Relaxed structures: LuAlO3

Shear strain was applied to LuAlO3 between [100] and [010]. The strain is the decrease of the right angle between them, in hundredths of a radian. Indices refer to the conventional cell of the ordered crystal (Imma). Only the atoms relaxed in the strained cells.

LuAlO3 (Imma), relaxed in PBEsol (GPAW):
{"group": "Imma", "cell": {"a": 5.178, "b": 7.433, "c": 5.191}, "sites": [["Al", "4b", 0, 0, 0.5], ["Lu", "4e", 0, 0.25, 0.9786], ["O", "4e", 0, 0.25, 0.3971], ["O", "8g", 0.25, 0.0575, 0.75]]}

LuAlO3 (Imma), +1.5% shear strain between [100] and [010], relaxed in r2SCAN (VASP):
{"group": "C2/c", "cell": {"a": 8.97, "b": 5.19, "c": 5.168, "beta": 124.31}, "sites": [["Al", "4c", 0.25, 0.25, 0], ["Lu", "4e", 0, 0.2314, 0.25], ["O", "4e", 0, 0.3474, 0.75], ["O", "8f", 0.196, 0.0055, 0.6905]]}

LuAlO3 (Imma), +1.5% shear strain between [100] and [010], relaxed in PBEsol (GPAW):
{"group": "C2/c", "cell": {"a": 8.995, "b": 5.191, "c": 5.178, "beta": 124.28}, "sites": [["Al", "4c", 0.25, 0.25, 0], ["Lu", "4e", 0, 0.2712, 0.25], ["O", "4e", 0, 0.1473, 0.75], ["O", "8f", 0.1926, 0.495, 0.6878]]}

LuAlO3 (Imma), +3% shear strain between [100] and [010], relaxed in r2SCAN (VASP):
{"group": "C2/c", "cell": {"a": 8.906, "b": 5.19, "c": 5.168, "beta": 123.73}, "sites": [["Al", "4c", 0.25, 0.25, 0], ["Lu", "4e", 0, 0.2322, 0.25], ["O", "4e", 0, 0.3467, 0.75], ["O", "8f", 0.1966, 0.0116, 0.6851]]}

LuAlO3 (Imma), +3% shear strain between [100] and [010], relaxed in PBEsol (GPAW):
{"group": "C2/c", "cell": {"a": 8.932, "b": 5.191, "c": 5.179, "beta": 123.7}, "sites": [["Al", "4c", 0.25, 0.25, 0], ["Lu", "4e", 0, 0.2293, 0.25], ["O", "4e", 0, 0.3524, 0.75], ["O", "8f", 0.193, 0.0098, 0.6835]]}

LuAlO3 (Imma), +4.5% shear strain between [100] and [010], relaxed in r2SCAN (VASP):
{"group": "C2/c", "cell": {"a": 8.843, "b": 5.19, "c": 5.169, "beta": 123.15}, "sites": [["Al", "4c", 0.25, 0.25, 0], ["Lu", "4e", 0, 0.2335, 0.25], ["O", "4e", 0, 0.3456, 0.75], ["O", "8f", 0.1975, 0.0171, 0.6806]]}

LuAlO3 (Imma), +4.5% shear strain between [100] and [010], relaxed in PBEsol (GPAW):
{"group": "C2/c", "cell": {"a": 8.868, "b": 5.191, "c": 5.18, "beta": 123.12}, "sites": [["Al", "4c", 0.25, 0.25, 0], ["Lu", "4e", 0, 0.23, 0.25], ["O", "4e", 0, 0.3518, 0.75], ["O", "8f", 0.1935, 0.0144, 0.6796]]}
